Relaxed structures: YAuO2

Biaxial strain was applied to YAuO2 in the (0001) plane. Positive strain is tensile. The atoms and the rest of the lattice relaxed, so that the only stress is the imposed one.

YAuO2 (P63/mmc), -0.5% biaxial strain in the (0001) plane, relaxed in PBEsol (VASP):
{"group": "P6_3/mmc", "cell": {"a": 3.516, "c": 12.002}, "sites": [["Au", "2c", "1/3", "2/3", 0.25], ["O", "4f", "1/3", "2/3", 0.0828], ["Y", "2a", 0, 0, 0]]}

YAuO2 (P63/mmc), +0.5% biaxial strain in the (0001) plane, relaxed in PBEsol (VASP):
{"group": "P6_3/mmc", "cell": {"a": 3.551, "c": 11.92}, "sites": [["Au", "2c", "1/3", "2/3", 0.25], ["O", "4f", "1/3", "2/3", 0.0818], ["Y", "2a", 0, 0, 0]]}

YAuO2 (P63/mmc), +1% biaxial strain in the (0001) plane, relaxed in PBEsol (VASP):
{"group": "P6_3/mmc", "cell": {"a": 3.569, "c": 11.879}, "sites": [["Au", "2c", "1/3", "2/3", 0.25], ["O", "4f", "1/3", "2/3", 0.0813], ["Y", "2a", 0, 0, 0]]}

YAuO2 (P63/mmc), +1% biaxial strain in the (0001) plane, other dimensions held, relaxed in PBEsol (VASP):
{"group": "P6_3/mmc", "cell": {"a": 3.569, "c": 11.966}, "sites": [["Au", "2c", "1/3", "2/3", 0.25], ["O", "4f", "1/3", "2/3", 0.0818], ["Y", "2a", 0, 0, 0]]}
